Crystal record: Au2AsSe (R-3m)

This crystal was derived from Au2SbSe (R-3m) by replacing Sb by As.

How was it computed?
The geometry is from r2SCAN (our DFT code, 500 eV cutoff) under symmetry constraints. Values from the hybrid HSE06 (our DFT code) and PBEsol (our DFT code) follow a separate relaxation.

Computing times, on virtual CPUs of a shared AMD EPYC server
Method | k-points | One run
r2SCAN (our DFT code) | 11×11×11 | 54 s on 1 CPU
r2SCAN (VASP) | 11×11×11 | not given
PBEsol (our DFT code) | 11×11×11 | 37 s on 1 CPU
r2SCAN+SOC (our DFT code) | 11×11×11 | 61 s on 2 CPUs
MS-B86bl (VASP) | 11×11×11 | not given
HSE06 (our DFT code) | 9×9×9 | 37 s on 6 CPUs
HSE12s (our DFT code) | 9×9×9 | 42 s on 6 CPUs
RPA@r2SCAN (VASP) | n/a | not given
One run is the wall time to compute the 4-atom cell from scratch, at fixed geometry with those k-points, plus any analysis of its bands, orbitals and charges, which differs between methods. The RPA's time for a cell covers about twenty starts of its program, on the primitive cell and several k-meshes, which count as one run.

A machine-learned potential finds that this structure, once disturbed, distorts and gains at least 82 meV per atom. The Fermi velocity is from interpolated bands, which at times puts it 10 to 20% too low. HSE06 tends to make a metal's bands too wide and its moments too large, so a GGA is often nearer to measurement. The density of states is a broadened average over interpolated bands, and can be 20% or more from the value at the Fermi level itself.

What does the calculation predict?
Property | r2SCAN | HSE06 | PBEsol
Formation energy (eV/atom) | 0.079 | 0.159 | 0.063
Volume per atom (Å³) | 19.83 | 19.73 | 19.32
Density of states at E_F (states/eV per atom) | 0.42 | 0.37 | 0.46
Mean Fermi velocity (10⁵ m/s) | 8.5 | 8.6 | 8.5

It has no band gap in r2SCAN. It has none in HSE06 or HSE12s either.

What is known of its stability?
At 0 K, PBEsol finds no imaginary vibration at the zone centre, though the machine-learned potential PET-MAD-S 1.6 finds it unstable, with imaginary vibration at the zone centre (down to 79i cm⁻¹). In r2SCAN it is unstable against its elements. The RPA's numerical error is about 5 meV per atom in a crystal with a clear gap and 15 in one without, or at times three times that, so it doesn't resolve smaller differences. In RPA@r2SCAN (VASP), at the r2SCAN geometry, this crystal's formation energy from the elements is 0.160 eV/atom.

Where are the atoms?
The crystal is trigonal (R-3m). Its primitive cell in JSON:
{"lattice_angstrom": [[-3.809, 0.0, 0.0], [1.9045, -3.2987, 0.0], [1.9045, 1.0996, 6.3128]], "species": ["Se", "As", "Au", "Au"], "fractional": [[0.0, 0.5, 0.5], [0.0, 0.0, 0.0], [0.5065, 0.2532, 0.7597], [0.4935, 0.7468, 0.2403]]}